Computed properties of Ba2Sc4ZrNbO12 (Pm)

This crystal was derived from BaSc2HfO6 (Pmc21; itself made from GdScO3 by substitution) by replacing 50% of the Hf by Zr in an ordered pattern, then replacing Hf by Nb.

Method
PBEsol: plane-wave DFT (VASP), gave the structure
MACE-MPA-0: machine-learned potential, relaxed for itself

Computing times, on virtual CPUs of a shared server
Method | k-points | One run
PBEsol (VASP) | 4×6×6 | 3.7 min on 8 CPUs
r2SCAN (VASP) | 4×6×6 | 4.8 min on 16 CPUs
MACE-MPA-0 | n/a | under 1 s on 1 CPU
One run is the wall time to compute the 20-atom cell from scratch, at fixed geometry with those k-points, plus any analysis of its bands, orbitals and charges, which differs between methods.

The density of states is a broadened average over interpolated bands, and can be 20% or more from the value at the Fermi level itself. The orbitals' densities at the program's own Fermi level add up to more than the PBEsol density of states. Two such values in three are over 10% too low, and some by half.

Properties
Formation energy (eV/atom): PBEsol gives −3.213, MACE-MPA-0 gives −3.236
Volume per atom (Å³): PBEsol gives 12.48, MACE-MPA-0 gives 12.98
Bulk modulus (GPa): MACE-MPA-0 gives 145
Density of states within 0.4 eV of E_F (states/eV per atom): PBEsol gives 0.14

It has no band gap in PBEsol, and the states at the Fermi level are mainly Nb d.

Stability
At 0 K, MACE-MPA-0 finds no imaginary vibration in a supercell of 80 atoms.

Structure
The crystal is monoclinic (Pm). Its primitive cell in POSCAR format:
Ba2Sc4ZrNbO12
1.0
8.1471 0 0
0 5.389 -0.0071
0 -0.0075 5.6854
O Sc Ba Zr Nb
12 4 2 1 1
Direct
0.3452 0.4456 0.312
0.2575 0.899 0.1667
0.6546 0.5523 0.8103
0.7329 0.1107 0.6609
0.2671 0.1107 0.6609
0.3454 0.5523 0.8103
0.7425 0.899 0.1667
0.6548 0.4456 0.312
0 0.7337 0.5182
0.5 0.1043 0.9408
0 0.2623 0.0089
0.5 0.9018 0.4432
0.2697 0.7601 0.5109
0.2666 0.2356 0.0123
0.7334 0.2356 0.0123
0.7303 0.7601 0.5109
0 0.2473 0.4806
0 0.744 0.9837
0.5 0.7378 0.0848
0.5 0.2624 0.5934